Relaxed structures: SnS2

Sheets with different numbers of (0001) layers were taken from layered SnS2, stacked as in the bulk. Each sheet stands free in vacuum, and its atoms and in-plane lattice relaxed.

A sheet of SnS2 (P63mc), 1 layer, relaxed in PBE+D3(BJ) (GPAW):
3
Lattice="3.6576 0 0 -1.8288 3.1676 0 0 0 15.9578" pbc="T T F"
S 0 0 6.496
Sn 1.829 1.056 7.979
S 0 2.112 9.463

A sheet of SnS2 (P63mc), 2 layers, relaxed in PBE+D3(BJ) (GPAW):
6
Lattice="3.6592 0 0 -1.8296 3.169 0 0 0 21.7783" pbc="T T F"
S 0 0 6.479
Sn 1.83 1.056 7.962
S 0 2.113 9.442
S 0 0 12.337
Sn 0 2.113 13.818
S 1.83 1.056 15.299

A sheet of SnS2 (P63mc), 3 layers, relaxed in PBE+D3(BJ) (GPAW):
9
Lattice="3.6597 0 0 -1.8299 3.1694 0 0 0 27.5988" pbc="T T F"
S 0 0 6.465
Sn 1.83 1.056 7.948
S 0 2.113 9.428
S 0 0 12.321
Sn 0 2.113 13.801
S 1.83 1.056 15.28
S 0 0 18.171
Sn 1.83 1.056 19.652
S 0 2.113 21.134

A sheet of SnS2 (P63mc), 5 layers, relaxed in PBE+D3(BJ) (GPAW):
15
Lattice="3.6606 0 0 -1.8303 3.1701 0 0 0 39.2398" pbc="T T F"
S 0 0 6.459
Sn 1.83 1.057 7.941
S 0 2.113 9.421
S 0 0 12.306
Sn 0 2.113 13.786
S 1.83 1.057 15.264
S 0 0 18.141
Sn 1.83 1.057 19.621
S 0 2.113 21.099
S 0 0 23.977
Sn 0 2.113 25.457
S 1.83 1.057 26.935
S 0 0 29.819
Sn 1.83 1.057 31.3
S 0 2.113 32.781
